Relaxed structures: Ti2CN

The amount of Mo in Ti2CN was varied, by putting it in place of one Ti atom in cells of 28, 16 and 8 atoms. In each cell the atoms and the lattice relaxed.

Mo substituting for Ti in Ti2CN (R-3m), 7.14% Mo, relaxed in PBEsol (VASP):
{"group": "R3", "cell": {"a": 7.95, "c": 14.773}, "sites": [["C", "3a", 0, 0, 0.4999], ["C", "9b", 0.0468, 0.238, 0.1663], ["C", "9b", 0.1409, 0.715, 0.501], ["Mo", "3a", 0, 0, 0.7571], ["N", "3a", 0, 0, 0.0001], ["N", "9b", 0.0472, 0.2401, 0.6659], ["N", "9b", 0.1425, 0.7133, 0.0003], ["Ti", "3a", 0, 0, 0.2494], ["Ti", "9b", 0.0472, 0.2389, 0.4168], ["Ti", "9b", 0.0484, 0.2385, 0.9157], ["Ti", "9b", 0.1402, 0.7115, 0.2486], ["Ti", "9b", 0.1429, 0.7147, 0.75]]}

Mo substituting for Ti in Ti2CN (R-3m), 12.5% Mo, relaxed in PBEsol (VASP):
{"group": "R3m", "cell": {"a": 6.013, "c": 14.787}, "sites": [["C", "3a", 0, 0, 0.5002], ["C", "9b", 0.0015, 0.5008, 0.4995], ["Mo", "3a", 0, 0, 0.2428], ["N", "3a", 0, 0, 0.0002], ["N", "9b", 0.1682, 0.3364, 0.3338], ["Ti", "3a", 0, 0, 0.7545], ["Ti", "9b", 0.0022, 0.5011, 0.2506], ["Ti", "9b", 0.167, 0.3339, 0.0835]]}

Mo substituting for Ti in Ti2CN (R-3m), 25% Mo, relaxed in PBEsol (VASP):
8
Lattice="-1.5023 2.602 0 1.5023 2.602 0 0 -1.7347 -9.9247" pbc="T T T"
N 0 3.469 -9.918
Ti 0 1.735 -8.678
C 0 0 -7.486
Mo 0 3.469 -6.265
N 0 1.735 -4.91
Ti 0 0 -3.683
C 0 3.469 -2.471
Ti 0 1.735 -1.251
